Relaxed structures: Sc3YN2

Biaxial strain was applied to Sc3YN2 in the (0001) plane. Positive strain is tensile. Indices refer to the conventional cell of the ordered crystal (P63/mmc). The atoms and the rest of the lattice relaxed, so that the only stress is the imposed one.

Sc3YN2 (P63/mmc), -2.4% biaxial strain in the (0001) plane, relaxed in r2SCAN (VASP):
{"group": "P6_3/mmc", "cell": {"a": 3.167, "c": 22.439}, "sites": [["N", "4f", "1/3", "2/3", 0.5599], ["Sc", "2a", 0, 0, 0], ["Sc", "4f", "1/3", "2/3", 0.113], ["Y", "2b", 0, 0, 0.25]]}

Sc3YN2 (P63/mmc), -2.4% biaxial strain in the (0001) plane, relaxed in PBEsol (VASP):
{"group": "P6_3/mmc", "cell": {"a": 3.133, "c": 22.2}, "sites": [["N", "4f", "1/3", "2/3", 0.5603], ["Sc", "2a", 0, 0, 0], ["Sc", "4f", "1/3", "2/3", 0.1131], ["Y", "2b", 0, 0, 0.25]]}

Sc3YN2 (P63/mmc), -1.2% biaxial strain in the (0001) plane, relaxed in r2SCAN (VASP):
{"group": "P6_3/mmc", "cell": {"a": 3.206, "c": 22.352}, "sites": [["N", "4f", "1/3", "2/3", 0.5599], ["Sc", "2a", 0, 0, 0], ["Sc", "4f", "1/3", "2/3", 0.1127], ["Y", "2b", 0, 0, 0.25]]}

Sc3YN2 (P63/mmc), -1.2% biaxial strain in the (0001) plane, relaxed in PBEsol (VASP):
{"group": "P6_3/mmc", "cell": {"a": 3.171, "c": 22.108}, "sites": [["N", "4f", "1/3", "2/3", 0.5603], ["Sc", "2a", 0, 0, 0], ["Sc", "4f", "1/3", "2/3", 0.1127], ["Y", "2b", 0, 0, 0.25]]}

Sc3YN2 (P63/mmc), +1.2% biaxial strain in the (0001) plane, relaxed in r2SCAN (VASP):
{"group": "P6_3/mmc", "cell": {"a": 3.284, "c": 22.15}, "sites": [["N", "4f", "1/3", "2/3", 0.56], ["Sc", "2a", 0, 0, 0], ["Sc", "4f", "1/3", "2/3", 0.112], ["Y", "2b", 0, 0, 0.25]]}

Sc3YN2 (P63/mmc), +1.2% biaxial strain in the (0001) plane, relaxed in PBEsol (VASP):
{"group": "P6_3/mmc", "cell": {"a": 3.248, "c": 21.906}, "sites": [["N", "4f", "1/3", "2/3", 0.5604], ["Sc", "2a", 0, 0, 0], ["Sc", "4f", "1/3", "2/3", 0.112], ["Y", "2b", 0, 0, 0.25]]}

Sc3YN2 (P63/mmc), +2.4% biaxial strain in the (0001) plane, relaxed in r2SCAN (VASP):
{"group": "P6_3/mmc", "cell": {"a": 3.323, "c": 22.032}, "sites": [["N", "4f", "1/3", "2/3", 0.5601], ["Sc", "2a", 0, 0, 0], ["Sc", "4f", "1/3", "2/3", 0.1117], ["Y", "2b", 0, 0, 0.25]]}

Sc3YN2 (P63/mmc), +2.4% biaxial strain in the (0001) plane, relaxed in PBEsol (VASP):
{"group": "P6_3/mmc", "cell": {"a": 3.287, "c": 21.785}, "sites": [["N", "4f", "1/3", "2/3", 0.5606], ["Sc", "2a", 0, 0, 0], ["Sc", "4f", "1/3", "2/3", 0.1117], ["Y", "2b", 0, 0, 0.25]]}

Sc3YN2 (P63/mmc), +2.4% biaxial strain in the (0001) plane, other dimensions held, relaxed in r2SCAN (VASP):
{"group": "P6_3/mmc", "cell": {"a": 3.323, "c": 22.257}, "sites": [["N", "4f", "1/3", "2/3", 0.5598], ["Sc", "2a", 0, 0, 0], ["Sc", "4f", "1/3", "2/3", 0.1111], ["Y", "2b", 0, 0, 0.25]]}

Sc3YN2 (P63/mmc), +2.4% biaxial strain in the (0001) plane, other dimensions held, relaxed in PBEsol (VASP):
{"group": "P6_3/mmc", "cell": {"a": 3.287, "c": 22.01}, "sites": [["N", "4f", "1/3", "2/3", 0.5603], ["Sc", "2a", 0, 0, 0], ["Sc", "4f", "1/3", "2/3", 0.111], ["Y", "2b", 0, 0, 0.25]]}
